Relaxed structures from a DFT study of interstitial C in HfSiO4 (I41/amd)

They can include metastable forms and reference structures, such as a clean host or a free molecule. Learned potentials proposed many of the starting structures, and made any amorphous part.

A periodic cell (CHf42O168Si42, charge +1, atomic moments summing to 0.6 μB), relaxed in r2SCAN:
253
Lattice="-13.1625 0 5.9708 -6.5812 -13.1625 0 3.2906 3.2906 14.927" pbc="T T T"
O -4.51 -8.241 0.348
Si -3.285 -4.944 0.739
O 0.069 0.09 0.838
O -6.54 -10.41 1.168
O -9.811 -12.743 1.829
O -3.288 -6.156 1.823
O -3.292 -3.723 1.816
Si -6.58 -4.943 2.237
Hf -3.319 -1.652 2.228
Si -6.434 -11.296 2.515
O -1.242 -1.706 2.595
O -7.789 -8.243 2.659
O -5.369 -8.245 2.688
O -5.369 -1.642 2.653
O -11.931 -11.526 3.315
O -7.797 -4.93 3.316
O -5.364 -4.92 3.316
O -7.77 -11.335 3.421
O -5.293 -11.03 3.608
Hf -9.864 -4.944 3.723
Hf -3.3 -4.926 3.727
Si -6.587 -1.641 3.728
Hf -9.855 -11.499 3.752
Si -6.593 -8.187 3.764
O -9.866 -7.009 4.145
O -9.877 -2.874 4.137
O -3.299 -2.851 4.135
O -3.26 -0.421 4.142
O -9.886 -9.433 4.158
O -3.294 -6.986 4.154
O -13.167 -9.473 4.808
O -13.169 -7.06 4.8
O -6.581 -6.948 4.811
O -6.586 -2.848 4.813
O -6.584 -0.427 4.81
O -0.105 -0.331 4.836
O -6.662 -9.338 4.917
Hf -13.162 -11.527 5.223
Si -9.878 -8.216 5.237
Hf -13.157 -5.047 5.187
Hf -6.581 -4.908 5.23
Si -9.894 -1.666 5.226
Si -3.287 -1.638 5.221
Hf -6.585 -11.412 5.343
O -17.669 -11.543 5.64
O -15.236 -11.517 5.64
O -11.097 -11.522 5.644
O -11.096 -4.951 5.629
O -8.66 -4.915 5.642
O -4.505 -4.916 5.637
O -2.07 -4.906 5.63
O -8.67 -11.491 5.675
O -15.24 -8.238 6.307
O -11.102 -8.223 6.308
O -8.676 -8.188 6.333
O -4.505 -8.216 6.311
O -11.109 -1.729 6.313
O -2.066 -1.659 6.293
O -8.667 -1.631 6.308
O -4.503 -1.63 6.298
Hf -13.268 -1.883 6.455
Si -16.451 -11.506 6.723
Si -9.892 -11.51 6.737
Hf -13.168 -8.264 6.724
Hf -6.592 -8.172 6.741
Si -9.881 -4.923 6.715
Si -3.286 -4.921 6.715
Hf -6.562 -1.635 6.704
O -13.161 -10.313 7.135
O -13.17 -6.194 7.12
O -6.582 -6.119 7.136
O -13.116 -3.777 7.13
O -6.58 -3.691 7.14
O -6.586 0.424 7.138
O -6.595 -10.269 7.179
O -0.02 0.448 7.163
O -16.457 -10.293 7.808
O -9.89 -10.293 7.815
O -9.88 -6.131 7.805
O -3.287 -6.139 7.795
O -9.895 -3.699 7.795
O -3.292 -3.709 7.798
O -9.847 0.444 7.811
O -3.298 0.431 7.81
C -12.543 0.215 8.005
Si -13.157 -11.522 8.217
Si -6.591 -11.503 8.239
Hf -16.446 -8.22 8.224
Hf -9.876 -8.217 8.217
Hf -3.282 -8.218 8.214
Si -13.161 -4.994 8.211
Si -6.579 -4.908 8.219
Hf -9.792 -1.616 8.197
Hf -3.287 -1.644 8.214
O -14.373 -8.223 8.623
O -11.946 -8.228 8.63
O -7.797 -8.203 8.633
O -5.361 -8.205 8.629
O -7.79 -1.638 8.626
O -5.362 -1.64 8.619
O -1.214 -1.649 8.614
O -12.074 -1.035 8.564
O -14.366 -11.505 9.301
O -11.942 -11.519 9.295
O -11.945 -4.96 9.283
O -14.379 -4.938 9.28
O -7.801 -4.908 9.289
O -5.365 -4.926 9.299
O 1.22 1.649 9.28
O -1.225 1.655 9.31
Hf -9.879 -11.513 9.715
Si -13.161 -8.219 9.71
Si -6.577 -8.216 9.708
Hf -9.869 -4.932 9.699
Hf -3.287 -4.936 9.701
Si 0 -1.656 9.698
Si -6.565 -1.642 9.709
Si -13.292 -1.511 9.71
Hf -16.412 -11.463 9.764
O -16.365 -9.405 10.142
O -9.866 -9.436 10.123
O -9.868 -7 10.12
O -3.278 -7.014 10.107
O -3.29 -2.865 10.114
O -9.962 -2.808 10.065
O -9.869 -0.396 10.114
O -3.289 -0.433 10.121
O -13.077 -2.784 10.685
O -13.159 -9.431 10.793
O -6.575 -9.439 10.779
O -13.163 -6.993 10.781
O -6.584 -7.003 10.79
O -6.579 -2.861 10.781
O -6.579 -0.425 10.781
O -0.005 -0.44 10.773
Hf -13.145 -11.508 11.199
Si -16.44 -8.192 11.215
Si -9.866 -8.219 11.2
Si -3.285 -8.234 11.18
Hf -13.16 -4.92 11.176
Hf -6.574 -4.936 11.203
Si -3.292 -1.652 11.197
Si -9.892 -1.618 11.187
Hf -0.017 1.639 11.178
O 2.052 1.566 11.529
O -15.218 -11.506 11.622
O -4.502 -4.952 11.617
O -2.073 -4.954 11.61
O -11.087 -4.919 11.594
O -8.659 -4.915 11.595
O -4.506 1.645 11.608
O -2.082 1.641 11.611
O -17.657 -11.561 11.699
O -15.229 -8.189 12.298
O -11.081 -8.217 12.28
O -8.649 -8.224 12.281
O -4.502 -8.217 12.26
O -8.664 -1.663 12.253
O -4.508 -1.658 12.276
O -2.078 -1.663 12.278
O -11.1 -1.6 12.272
Hf -13.153 -8.212 12.696
Hf -6.577 -8.229 12.686
Si -3.285 -4.959 12.698
Si -9.872 -4.935 12.678
Hf -0.007 -1.666 12.676
Hf -13.162 -1.613 12.695
Hf -6.581 -1.649 12.686
Si -9.837 1.637 12.721
Si -3.294 1.639 12.692
O -13.146 -10.296 13.099
O -6.596 -10.311 13.079
O -6.579 -6.159 13.105
O -13.157 -6.13 13.085
O -13.161 -3.698 13.064
O -6.573 -3.727 13.101
O -6.574 0.427 13.095
O -0.034 0.412 13.073
O -16.426 -10.299 13.781
O -9.875 -10.305 13.768
O -9.864 -6.154 13.757
O -3.282 -6.179 13.784
O -9.876 -3.721 13.754
O -3.285 -3.746 13.782
O -9.817 0.418 13.792
O -3.296 0.419 13.765
Hf -3.278 -8.264 14.126
Si -0.061 1.629 14.142
Hf -9.859 -8.232 14.184
Si -13.161 -4.913 14.162
Si -6.573 -4.943 14.184
Hf -9.867 -1.66 14.178
Hf -3.289 -1.662 14.18
Si -6.572 1.646 14.171
O -5.333 -8.253 14.591
O -14.368 -8.224 14.597
O -11.935 -8.223 14.596
O -7.771 -8.239 14.6
O -11.947 -1.652 14.587
O -7.793 -1.661 14.582
O -5.361 -1.656 14.589
O -1.208 -1.655 14.586
O -14.376 -4.92 15.247
O -11.945 -4.924 15.243
O -7.783 1.647 15.249
O 1.167 1.578 15.201
O -5.355 -4.957 15.265
O -7.792 -4.941 15.261
O -5.362 1.638 15.258
O -1.243 1.648 15.252
Hf -9.863 1.626 15.644
Si -13.152 -8.231 15.675
Si -6.547 -8.235 15.676
Hf -9.871 -4.954 15.656
Hf -3.287 -4.957 15.687
Si -6.578 -1.659 15.667
Hf -3.306 1.637 15.67
O -16.449 -9.458 16.087
O -9.863 -9.453 16.085
O -9.861 -7.022 16.08
O -9.867 -2.891 16.066
O -3.284 -2.881 16.094
O -9.87 -0.463 16.078
O -3.29 -0.441 16.079
O -13.169 -2.873 16.748
O -6.573 -2.876 16.747
O -6.584 -0.442 16.746
O -13.155 -9.449 16.755
O -13.156 -7.016 16.756
O -6.562 -7.019 16.758
Si -9.858 -8.237 17.164
Hf -13.165 -4.947 17.16
Hf -6.582 -4.946 17.17
Si -9.872 -1.683 17.15
Hf -6.576 1.635 17.152
O -8.65 1.579 17.517
O -11.091 -4.965 17.567
O -8.655 -4.959 17.573
O -4.511 1.642 17.578
O -15.235 -8.234 18.241
O -11.079 -8.241 18.243
O -11.09 -1.709 18.229
O -8.656 -1.701 18.233
Si -9.89 1.577 18.542
Si -9.875 -4.983 18.642
Hf -13.151 -8.238 18.661
O -13.171 -6.168 19.078
O -13.166 -3.735 19.073
O -6.611 2.846 19.077
O -9.902 0.335 19.618
O -9.928 2.794 19.575
Si -13.169 -4.95 20.157
O -11.931 -1.649 20.562

A periodic cell (CHf42O168Si42, charge +3, atomic moments summing to 0.7 μB), relaxed in r2SCAN:
253
Lattice="-13.1625 0 5.9708 -6.5812 -13.1625 0 3.2906 3.2906 14.927" pbc="T T T"
O -4.503 -8.204 0.341
Si -3.29 -4.924 0.75
O -6.566 -12.726 1.149
O -6.569 -10.303 1.14
O -9.849 -12.737 1.817
O -3.293 -6.143 1.824
O -3.295 -3.712 1.834
Si -6.572 -11.513 2.235
Si -6.585 -4.949 2.239
Hf -3.276 -1.645 2.243
O -7.793 -8.23 2.639
O -5.368 -8.228 2.647
O -5.357 -1.659 2.649
O -1.21 -1.648 2.655
O -11.937 -11.515 3.325
O -7.791 -11.517 3.311
O -7.805 -4.942 3.316
O -5.372 -4.943 3.323
Hf -9.858 -11.522 3.73
Si -6.584 -8.228 3.725
Hf -9.875 -4.974 3.745
Hf -3.308 -4.934 3.731
Si -6.577 -1.649 3.727
O -9.868 -9.452 4.144
O -9.872 -7.025 4.146
O -3.315 -7.012 4.13
O -9.877 -2.864 4.135
O -3.287 -0.432 4.142
O -3.28 -2.872 4.158
O -13.137 -9.446 4.825
O -6.6 -9.442 4.806
O -13.137 -7.008 4.818
O -6.596 -7.014 4.81
O -6.581 -2.861 4.812
O -6.584 -0.423 4.795
O 0.003 -0.433 4.817
Hf -13.131 -11.516 5.235
Hf -6.577 -11.514 5.213
Si -9.884 -8.239 5.225
Hf -13.164 -4.935 5.229
Hf -6.591 -4.934 5.218
Si -9.87 -1.623 5.201
Si -3.29 -1.646 5.223
O -17.64 -11.506 5.622
O -15.226 -11.518 5.627
O -11.075 -11.509 5.64
O -8.645 -11.506 5.637
O -11.092 -4.945 5.634
O -8.664 -4.947 5.637
O -4.513 -4.937 5.647
O -2.069 -4.996 5.688
O -4.536 -8.264 6.264
O -15.222 -8.206 6.326
O -11.092 -8.229 6.311
O -8.671 -8.228 6.306
O -11.088 -1.618 6.278
O -8.658 -1.627 6.283
O -4.506 -1.638 6.306
O -2.078 -1.638 6.312
Si -16.435 -11.514 6.721
Si -9.859 -11.493 6.717
Hf -13.156 -8.225 6.726
Hf -6.639 -8.224 6.691
Si -3.311 -4.967 6.737
Si -9.881 -4.939 6.718
Hf -13.157 -1.648 6.719
Hf -6.59 -1.642 6.707
O -13.156 -10.301 7.134
O -6.572 -10.285 7.132
O -13.177 -6.151 7.134
O -6.605 -6.159 7.132
O -13.167 -3.718 7.129
O -6.604 -3.721 7.129
O -6.569 0.429 7.124
O -0.003 0.436 7.131
O -16.442 -10.295 7.783
O -9.867 -10.284 7.806
O -9.885 -6.151 7.807
O -3.39 -6.172 7.847
O -9.885 -3.718 7.79
O -3.286 -3.732 7.822
O -9.865 0.429 7.791
O -3.284 0.452 7.795
Hf -3.406 -8.326 8.057
Si -13.155 -11.52 8.208
Si -6.582 -11.506 8.207
Hf -16.458 -8.222 8.206
Hf -9.891 -8.217 8.222
Si -13.182 -4.933 8.206
Si -6.64 -4.937 8.198
Hf -9.875 -1.648 8.2
Hf -3.299 -1.589 8.184
O -14.39 -8.229 8.629
O -11.955 -8.22 8.626
O -7.812 -8.223 8.622
O -5.367 -8.184 8.637
O -11.944 -1.652 8.621
O -7.801 -1.65 8.612
O -5.363 -1.651 8.621
O -1.228 -1.629 8.626
O -18.522 -11.514 9.283
O -14.373 -11.525 9.285
O -11.943 -11.517 9.294
O -14.39 -4.933 9.303
O -11.971 -4.937 9.296
O -7.831 -4.94 9.299
O -5.418 -4.926 9.294
O -1.21 1.662 9.295
O 1.223 1.652 9.282
Hf -16.451 -11.535 9.686
Hf -9.872 -11.489 9.708
Si -13.174 -8.231 9.691
Si -6.604 -8.213 9.701
Hf -9.902 -4.933 9.7
Hf -3.452 -4.775 9.7
Si -6.587 -1.653 9.694
Si -13.158 -1.648 9.705
Si -0.007 -1.622 9.698
O -16.47 -9.461 10.087
O -9.897 -9.428 10.142
O -9.908 -7.003 10.149
O -9.878 -2.873 10.112
O -3.303 -2.811 10.107
O -9.875 -0.442 10.111
O -3.289 -0.397 10.111
O -2.915 -6.985 10.227
O -13.164 -9.44 10.783
O -6.576 -9.426 10.78
O -13.18 -7.025 10.79
O -6.59 -6.997 10.779
O -13.169 -2.863 10.797
O -6.583 -2.87 10.777
O -6.584 -0.441 10.779
O 0.008 -0.418 10.788
Si -16.482 -8.244 11.143
Si -3.24 -8.34 11.231
Si -9.9 -8.219 11.228
Hf -13.177 -4.928 11.169
Hf -6.634 -4.928 11.215
Si -9.878 -1.658 11.191
Si -3.29 -1.592 11.205
Hf -6.582 1.621 11.179
Hf 0 1.66 11.191
O -17.672 -11.546 11.599
O -15.235 -11.547 11.589
O -11.113 -4.919 11.614
O -8.677 -4.947 11.623
O -4.494 -4.948 11.58
O -2.054 -4.838 11.551
O -4.511 1.652 11.623
O -2.071 1.666 11.612
O 2.088 1.658 11.59
O -15.272 -8.253 12.233
O -4.477 -8.181 12.228
O -11.099 -8.239 12.349
O -8.658 -8.218 12.292
O -11.092 -1.662 12.279
O -8.662 -1.665 12.275
O -4.508 -1.631 12.272
O -2.066 -1.628 12.27
Hf -13.194 -8.247 12.612
Hf -6.564 -8.22 12.668
Si -9.898 -4.95 12.693
Si -3.256 -4.926 12.662
Hf -13.165 -1.624 12.69
Hf -6.587 -1.643 12.684
Hf 0.001 -1.586 12.709
Si -9.869 1.589 12.661
Si -3.287 1.65 12.694
O -13.199 -10.29 13.09
O -6.564 -10.28 13.097
O -13.017 -6.21 13.11
O -6.58 -6.154 13.091
O -13.212 -3.734 13.14
O -6.579 -3.727 13.092
O -6.6 0.433 13.093
O 0.013 0.457 13.096
O -16.445 -10.343 13.731
O -3.221 -6.17 13.709
O -9.866 -10.298 13.783
O -9.908 -6.168 13.779
O -9.891 -3.744 13.785
O -3.286 -3.724 13.753
O -9.865 0.403 13.771
O -3.267 0.428 13.768
Si -13.054 -4.971 14.137
Hf -9.769 -8.239 14.203
Hf -3.267 -8.233 14.201
Si -6.567 -4.941 14.175
Hf -9.873 -1.669 14.177
Hf -3.289 -1.649 14.181
Si -6.587 1.647 14.175
Si 0.018 1.669 14.182
O -14.481 -8.018 14.528
O -7.76 -8.229 14.586
O -5.339 -8.22 14.569
O -7.801 -1.669 14.591
O -5.365 -1.659 14.587
O -11.951 -1.644 14.595
O -1.212 -1.63 14.588
O -11.971 -8.404 14.798
O -14.404 -5.308 15.146
O -5.347 -4.953 15.243
O -7.788 -4.949 15.25
O -5.346 1.577 15.241
O -11.974 -4.91 15.326
O -7.786 1.64 15.28
O -1.201 1.656 15.256
O 1.23 1.653 15.261
C -12.606 -9.276 15.439
Si -6.537 -8.231 15.671
Si -14.476 -6.906 15.674
Hf -9.832 -4.938 15.68
Hf -3.283 -4.933 15.667
Si -6.58 -1.689 15.663
Hf -9.877 1.602 15.669
Hf -3.253 1.615 15.678
O -16.477 -9.417 16.012
O -9.848 -9.449 16.096
O -9.848 -7.019 16.073
O -9.872 -2.876 16.091
O -3.289 -2.869 16.08
O -9.868 -0.443 16.088
O -3.284 -0.444 16.083
O -12.884 -9.44 16.646
O -6.559 -7.015 16.744
O -13.199 -2.86 16.733
O -6.577 -2.893 16.749
O -13.372 -6.914 16.819
O -6.585 -0.474 16.754
Si -9.855 -8.224 17.171
Hf -6.557 -4.955 17.167
Si -9.872 -1.659 17.171
Hf -6.573 1.518 17.178
Hf -13.063 -4.825 17.31
O -11.047 -4.942 17.61
O -8.631 -4.949 17.574
O -4.502 1.623 17.566
O -8.649 1.661 17.569
O -15.164 -8.39 18.225
O -11.092 -8.181 18.228
O -11.097 -1.658 18.24
O -8.655 -1.653 18.245
Hf -13.115 -8.193 18.707
Si -9.818 -4.94 18.682
Si -9.868 1.646 18.657
O -6.561 2.868 19.007
O -13.13 -6.118 19.108
O -13.124 -3.69 19.104
O -9.866 0.428 19.729
O -9.887 2.869 19.73
Si -13.145 -4.907 20.195
O -11.948 -1.617 20.565

A periodic cell (CHf42O168Si42), relaxed in r2SCAN:
253
Lattice="-13.1625 0 5.9708 -6.5812 -13.1625 0 3.2906 3.2906 14.927" pbc="T T T"
O -4.516 -8.236 0.336
Si -3.286 -4.95 0.745
O -6.577 -12.737 1.158
O -6.62 -10.307 1.202
O -3.288 -6.162 1.829
O -3.287 -3.73 1.823
O -9.856 -12.747 1.861
O -9.129 -10.162 2.196
Si -6.575 -4.928 2.24
Hf -3.279 -1.679 2.248
Si -6.57 -11.544 2.267
O -5.348 -1.647 2.649
O -5.348 -8.234 2.662
O -7.76 -8.065 2.654
O -1.209 -1.648 2.663
O -11.86 -11.476 3.28
O -7.789 -4.923 3.325
O -5.359 -4.937 3.321
O -7.717 -11.684 3.424
Si -6.57 -8.201 3.738
Hf -3.288 -4.955 3.737
Hf -9.867 -4.921 3.738
Si -6.566 -1.638 3.728
Hf -9.799 -11.57 3.85
O -9.864 -2.852 4.145
O -3.283 -2.881 4.148
O -9.961 -9.476 4.249
O -9.896 -6.992 4.181
O -3.29 -7.018 4.151
O -3.277 -0.459 4.169
O -13.143 -9.436 4.811
O -6.611 -9.444 4.793
O -13.167 -7.007 4.815
O -6.549 -7.005 4.84
O -6.568 -2.851 4.813
O 0.041 -0.457 4.845
O -6.555 -0.413 4.799
Hf -13.15 -11.505 5.224
Hf -6.542 -11.535 5.241
Si -9.898 -8.219 5.249
Hf -13.159 -4.936 5.225
Hf -6.576 -4.929 5.23
Si -3.28 -1.679 5.242
Si -9.862 -1.638 5.226
O -17.668 -11.514 5.642
O -15.227 -11.516 5.628
O -11.087 -4.917 5.642
O -8.65 -4.922 5.64
O -4.504 -4.937 5.643
O -2.073 -4.945 5.642
O -11.076 -11.568 5.662
O -8.644 -11.545 5.682
O -15.241 -8.231 6.304
O -11.1 -8.188 6.346
O -8.665 -8.214 6.314
O -4.511 -8.242 6.305
O -4.498 -1.662 6.314
O -2.062 -1.664 6.316
O -11.081 -1.64 6.304
O -8.644 -1.64 6.301
Si -16.444 -11.518 6.713
Hf -13.167 -8.22 6.723
Hf -6.59 -8.221 6.717
Si -9.868 -4.925 6.717
Si -3.288 -4.943 6.723
Hf -13.152 -1.65 6.717
Hf -6.573 -1.642 6.715
Si -9.871 -11.531 6.754
O -13.153 -10.301 7.126
O -6.575 -10.299 7.13
O -13.166 -6.15 7.132
O -6.582 -6.147 7.138
O -13.166 -3.717 7.133
O -6.574 -3.715 7.133
O -6.578 0.431 7.126
O 0.014 0.428 7.139
O -16.434 -10.302 7.792
O -9.875 -10.301 7.806
O -3.292 -6.16 7.801
O -9.867 -6.139 7.797
O -9.867 -3.71 7.798
O -3.286 -3.729 7.805
O -9.855 0.428 7.791
O -3.283 0.416 7.824
Si -13.153 -11.517 8.207
Si -6.574 -11.514 8.213
Hf -16.453 -8.235 8.21
Hf -9.883 -8.216 8.209
Hf -3.293 -8.231 8.214
Si -13.165 -4.935 8.212
Si -6.579 -4.931 8.215
Hf -3.281 -1.66 8.223
Hf -9.864 -1.641 8.211
O -14.383 -8.229 8.622
O -11.955 -8.226 8.632
O -7.804 -8.222 8.623
O -5.365 -8.221 8.619
O -1.211 -1.654 8.63
O -11.94 -1.643 8.623
O -7.79 -1.638 8.618
O -5.357 -1.639 8.622
O -18.489 -11.514 9.286
O -14.367 -11.518 9.288
O -11.938 -11.519 9.287
O -14.381 -4.94 9.291
O -11.947 -4.934 9.287
O -7.796 -4.93 9.293
O -5.362 -4.934 9.295
O -1.211 1.647 9.291
O 1.223 1.648 9.292
Hf -16.434 -11.518 9.702
Si -13.171 -8.229 9.706
Si -6.583 -8.22 9.692
Hf -9.873 -4.929 9.698
Hf -3.289 -4.947 9.711
Si -13.149 -1.653 9.712
Si 0.007 -1.652 9.704
Si -6.575 -1.641 9.698
Hf -3.285 1.641 9.713
O -16.444 -9.45 10.118
O -9.893 -9.443 10.106
O -9.897 -7.003 10.095
O -3.281 -7.016 10.115
O -9.872 -2.857 10.114
O -3.288 -2.872 10.123
O -9.857 -0.428 10.116
O -3.28 -0.438 10.125
O -13.169 -9.446 10.784
O -6.579 -9.443 10.767
O -13.176 -7.013 10.786
O -6.578 -7.009 10.78
O -13.157 -2.876 10.783
O -6.576 -2.861 10.768
O -6.574 -0.429 10.783
O 0.004 -0.437 10.783
Si -16.456 -8.236 11.199
Si -9.896 -8.219 11.171
Si -3.281 -8.228 11.199
Hf -13.162 -4.942 11.198
Hf -6.581 -4.93 11.196
Si -3.283 -1.655 11.202
Si -9.863 -1.644 11.196
Hf -6.574 1.645 11.196
Hf 0.013 1.63 11.189
O -17.65 -11.519 11.612
O -15.221 -11.519 11.612
O -11.091 -4.952 11.598
O -4.507 -4.966 11.613
O -2.076 -4.951 11.622
O -8.657 -4.92 11.607
O -4.501 1.629 11.6
O -2.07 1.646 11.61
O 2.089 1.631 11.601
O -8.671 -8.207 12.221
O -15.242 -8.231 12.281
O -11.104 -8.222 12.264
O -4.503 -8.22 12.271
O -8.645 -1.652 12.273
O -2.067 -1.66 12.28
O -11.077 -1.64 12.277
O -4.5 -1.648 12.277
Hf -6.594 -8.255 12.631
Hf -13.177 -8.227 12.688
Si -3.297 -4.952 12.7
Si -9.879 -4.932 12.681
Hf -13.146 -1.653 12.696
Hf 0.006 -1.661 12.688
Hf -6.572 -1.644 12.681
Si -9.854 1.643 12.693
Si -3.291 1.635 12.685
O -6.535 -10.352 13.049
O -6.527 -3.721 13.05
O -13.153 -10.297 13.101
O -13.163 -6.157 13.106
O -13.158 -3.726 13.104
O -6.569 0.433 13.101
O 0.006 0.397 13.101
O -6.638 -6.174 13.151
O -9.934 -3.708 13.746
O -16.445 -10.302 13.77
O -9.919 -10.313 13.758
O -9.852 -6.152 13.758
O -3.31 -6.163 13.791
O -3.296 -3.73 13.773
O -9.859 0.426 13.769
O -3.278 0.421 13.766
Hf -9.903 -8.236 14.141
Hf -3.297 -8.236 14.189
Si -13.16 -4.94 14.185
Si -6.614 -4.898 14.172
Hf -3.284 -1.652 14.182
Hf -9.868 -1.648 14.18
Si -6.573 1.65 14.181
Si 0.014 1.621 14.164
O -7.862 -8.549 14.43
O -5.403 -8.342 14.548
O -14.38 -8.229 14.599
O -11.951 -8.227 14.594
O -1.21 -1.654 14.593
O -11.942 -1.641 14.594
O -7.79 -1.632 14.587
O -5.359 -1.636 14.593
O -7.863 -4.657 15.168
O -1.204 1.657 15.245
O -14.377 -4.941 15.267
O -11.945 -4.946 15.264
O -5.391 -4.904 15.258
O -5.358 1.649 15.263
O 1.22 1.641 15.26
O -7.79 1.657 15.259
Si -6.693 -8.473 15.521
Si -13.163 -8.225 15.675
Hf -9.862 -4.914 15.662
Hf -3.301 -4.923 15.693
Si -6.577 -1.61 15.669
Hf -9.862 1.644 15.674
Hf -3.287 1.65 15.667
O -16.449 -9.446 16.091
O -9.858 -9.444 16.09
O -9.808 -7.012 16.053
O -9.897 -2.846 16.081
O -3.27 -2.844 16.074
O -9.861 -0.422 16.089
O -3.283 -0.419 16.089
C -6.837 -6.836 16.314
O -6.579 -0.393 16.746
O -13.15 -9.436 16.758
O -13.155 -7.011 16.756
O -13.155 -2.869 16.754
O -6.565 -2.798 16.775
Si -9.82 -8.215 17.155
Hf -13.159 -4.94 17.169
Hf -6.585 -4.841 17.163
Si -9.871 -1.638 17.168
Hf -6.57 1.656 17.169
O -11.091 -4.946 17.583
O -8.666 -4.895 17.566
O -8.643 1.653 17.582
O -4.493 1.652 17.579
O -11.036 -8.206 18.241
O -8.653 -1.639 18.246
O -15.229 -8.227 18.254
O -11.084 -1.643 18.25
Hf -13.146 -8.223 18.654
Si -9.87 -4.928 18.656
Si -9.862 1.644 18.658
O -13.162 -6.159 19.076
O -13.166 -3.729 19.075
O -6.567 2.871 19.076
O -9.866 0.43 19.741
O -9.866 2.861 19.737
Si -13.17 -4.943 20.156
O -11.94 -1.657 20.567

A periodic cell (CHf16O64Si16), relaxed in r2SCAN:
97
Lattice="6.5812 -6.5812 5.9708 6.5812 6.5812 5.9708 -6.5812 -6.5812 5.9708" pbc="T T T"
O -1.184 -1.725 2.589
O 1.23 -1.666 2.651
Si 0.001 -1.652 3.718
Hf 3.299 1.611 3.726
O 3.296 -0.456 4.146
O 3.293 -2.882 4.159
O -0.031 -2.861 4.804
O 0.048 -0.429 4.794
Hf -0.007 -4.931 5.222
Si 3.274 -1.666 5.23
O -2.079 -4.951 5.635
O 2.065 -4.952 5.623
O 4.5 -4.963 5.629
O -4.503 -4.936 5.648
O 2.075 1.619 5.627
O 4.516 1.609 5.632
O 2.055 -1.661 6.304
O 4.486 -1.661 6.311
Si -3.284 -4.97 6.727
Si 3.279 -4.964 6.703
Hf 6.537 -1.659 6.745
Hf -0.026 -1.644 6.705
Si 3.293 1.602 6.695
Hf 6.607 4.926 6.709
O 0.02 -6.147 7.14
O -0.024 -3.716 7.114
O 6.57 -3.729 7.098
O 6.598 0.414 7.135
O 6.57 2.849 7.12
O 6.565 -6.157 7.152
O -3.285 -6.195 7.79
O 3.271 -6.19 7.771
O -3.252 -3.773 7.83
O 3.271 -3.731 7.761
O 3.285 0.404 7.793
O 3.294 2.829 7.76
Hf 3.329 -8.303 8.094
Hf -3.279 -8.246 8.227
Si -0.007 -4.919 8.209
Si 6.599 -4.913 8.207
Hf 3.267 -1.666 8.212
Si 6.582 1.638 8.204
O -1.18 -8.219 8.622
O 1.277 -8.213 8.645
O -1.229 -1.637 8.629
O 1.201 -1.64 8.614
O 5.347 -1.648 8.637
O 7.779 -1.632 8.671
O -1.222 -4.963 9.289
O 7.828 -4.94 9.27
O 1.19 -4.844 9.29
O 5.42 -4.757 9.293
O 5.357 1.63 9.275
O 7.792 1.648 9.289
Si 0.033 -8.225 9.706
Hf 3.294 -4.881 9.673
Si -0.008 -1.641 9.701
Si 6.557 -1.638 9.727
Hf 3.291 1.604 9.693
Hf 9.87 1.634 9.697
O 4.175 -6.782 10.03
O 3.307 -9.473 10.071
O 9.871 -2.883 10.113
O 3.274 -2.828 10.097
O 3.286 -0.423 10.13
O 9.862 -0.441 10.109
C 2.943 -6.905 10.397
O 0.002 -9.455 10.764
O 0.029 -7.023 10.803
O -0.02 -2.853 10.784
O 6.599 -2.839 10.818
O 0.011 -0.429 10.787
O 6.549 -0.419 10.801
Hf -0.003 -11.521 11.196
Hf 0.021 -4.933 11.186
Hf 6.576 -4.916 11.181
Si 9.869 -1.661 11.172
Si 3.294 -1.645 11.202
Si 3.166 -8.463 11.318
O 4.524 -4.851 11.643
O 2.063 -4.825 11.659
O 11.089 -1.665 12.245
O 4.45 -8.329 12.303
O 2.085 -1.66 12.284
O 4.511 -1.662 12.28
O 8.665 -1.671 12.265
O 2.004 -8.52 12.42
Si 3.299 -4.915 12.702
Hf 6.576 -1.641 12.694
O 6.559 -6.153 13.088
O 6.616 -3.712 13.119
O 3.269 -6.182 13.73
O 3.31 -3.73 13.814
Hf 3.272 -8.267 14.213
Si 6.582 -4.944 14.178
O 5.364 -4.953 15.257
O 7.803 -4.956 15.255
